Relaxed structures: InAlPSb

Films of InAlPSb with (11-20) faces were cut to different thicknesses. Each has the bulk's composition, and bare surfaces. Indices refer to the conventional cell of the ordered crystal (R3m). The in-plane lattice was held at the bulk's, and all atoms relaxed.

The (11-20) surface of InAlPSb (R3m), 4.3 Å film, relaxed in r2SCAN (VASP):
8
Lattice="7.369 0.0001 0 -2.4815 6.9785 0 0 0 15.1553" pbc="T T F"
Sb -1.148 5.915 6.129
P 3.965 2.544 6.405
In 3.566 0.208 7.273
Al 5.855 3.544 7.288
Al 7.096 0.055 7.867
In 2.325 3.698 7.882
P 2.724 6.034 8.75
Sb 0.092 2.426 9.026

The (11-20) surface of InAlPSb (R3m), 4.3 Å film, relaxed in PBE (GPAW):
8
Lattice="7.4149 -0.0017 0 -2.4987 7.0268 0 0 0 15.1553" pbc="T T F"
Sb -1.16 5.951 6.108
P 3.988 2.564 6.381
In 3.591 0.208 7.266
Al 5.891 3.57 7.296
Al 7.14 0.057 7.859
In 2.342 3.721 7.889
P 2.739 6.078 8.774
Sb 0.09 2.438 9.047

The (11-20) surface of InAlPSb (R3m), 6.5 Å film, relaxed in r2SCAN (VASP):
12
Lattice="7.369 0.0001 0 -2.4815 6.9785 0 0 0 17.3105" pbc="T T F"
Sb -1.381 6.102 6.196
P 3.779 2.645 6.383
In 3.612 0.174 6.92
Al 5.824 3.562 6.91
Sb 0.11 2.444 8.655
In 2.774 3.438 8.655
P 2.698 6.036 8.655
Al -2.388 6.731 8.655
In 3.612 0.174 10.39
Al 5.824 3.562 10.401
P 3.779 2.645 10.927
Sb -1.381 6.102 11.115

The (11-20) surface of InAlPSb (R3m), 6.5 Å film, relaxed in PBE (GPAW):
12
Lattice="7.4149 -0.0017 0 -2.4987 7.0268 0 0 0 17.3105" pbc="T T F"
Sb -1.398 6.142 6.176
P 3.797 2.671 6.354
In 3.632 0.18 6.908
Al 5.859 3.589 6.92
Sb 0.117 2.446 8.655
In 2.802 3.46 8.655
P 2.713 6.078 8.655
Al -2.392 6.76 8.655
In 3.632 0.18 10.403
Al 5.859 3.589 10.391
P 3.797 2.671 10.956
Sb -1.398 6.142 11.134

The (11-20) surface of InAlPSb (R3m), 8.6 Å film, relaxed in r2SCAN (VASP):
16
Lattice="7.369 0.0001 0 -2.4815 6.9785 0 0 0 19.4658" pbc="T T F"
Sb -1.373 6.093 6.12
P 3.771 2.647 6.425
Al 5.784 3.611 7.015
In 3.532 0.201 7.068
Al 4.893 6.804 8.471
In 2.695 3.487 8.59
P 2.65 6.073 8.709
Sb 0.042 2.488 8.752
Sb -1.199 5.977 10.713
P 3.891 2.583 10.757
In 1.454 6.977 10.876
Al 6.133 3.315 10.995
In 2.291 3.69 12.398
Al 7.025 0.122 12.451
P 2.53 6.136 13.04
Sb -0.132 2.604 13.346

The (11-20) surface of InAlPSb (R3m), 8.6 Å film, relaxed in PBE (GPAW):
16
Lattice="7.4149 -0.0017 0 -2.4987 7.0268 0 0 0 19.4658" pbc="T T F"
Sb -1.385 6.13 6.084
P 3.79 2.673 6.39
In 3.553 0.206 7.048
Al 5.817 3.641 7.02
Al 4.928 6.842 8.452
In 2.714 3.511 8.581
P 2.666 6.115 8.701
Sb 0.041 2.496 8.758
Sb -1.208 6.009 10.707
P 3.915 2.601 10.765
In 1.464 7.024 10.885
Al 6.178 3.329 11.014
Al 7.066 0.127 12.446
In 2.303 3.719 12.418
P 2.54 6.186 13.076
Sb -0.136 2.617 13.382

The (11-20) surface of InAlPSb (R3m), 10.8 Å film, relaxed in r2SCAN (VASP):
20
Lattice="7.369 0.0001 0 -2.4815 6.9785 0 0 0 21.621" pbc="T T F"
Sb -1.414 6.129 6.163
P 3.722 2.666 6.449
Al 5.748 3.625 6.971
In 3.511 0.218 7.068
Al 4.885 6.819 8.543
Sb 0.035 2.501 8.657
In 2.682 3.485 8.655
P 2.642 6.072 8.701
P 3.848 2.599 10.811
Al 6.083 3.364 10.811
Sb -1.252 6.031 10.811
In 1.444 6.975 10.811
P 2.642 6.072 12.92
Sb 0.035 2.501 12.964
In 2.682 3.485 12.966
Al 4.885 6.819 13.078
In 3.511 0.218 14.553
Al 5.748 3.625 14.65
P 3.722 2.666 15.172
Sb -1.414 6.129 15.458

The (11-20) surface of InAlPSb (R3m), 10.8 Å film, relaxed in PBE (GPAW):
20
Lattice="7.4149 -0.0017 0 -2.4987 7.0268 0 0 0 21.621" pbc="T T F"
Sb -1.429 6.17 6.128
P 3.74 2.691 6.404
In 3.53 0.223 7.042
Al 5.782 3.654 6.963
Al 4.92 6.858 8.524
Sb 0.036 2.511 8.647
In 2.703 3.508 8.637
P 2.656 6.112 8.685
P 3.872 2.616 10.811
Al 6.125 3.385 10.811
Sb -1.265 6.069 10.811
In 1.451 7.022 10.811
P 2.656 6.112 12.936
Sb 0.036 2.511 12.975
In 2.703 3.508 12.984
Al 4.92 6.858 13.097
In 3.53 0.223 14.579
Al 5.782 3.654 14.658
P 3.74 2.691 15.217
Sb -1.429 6.17 15.493
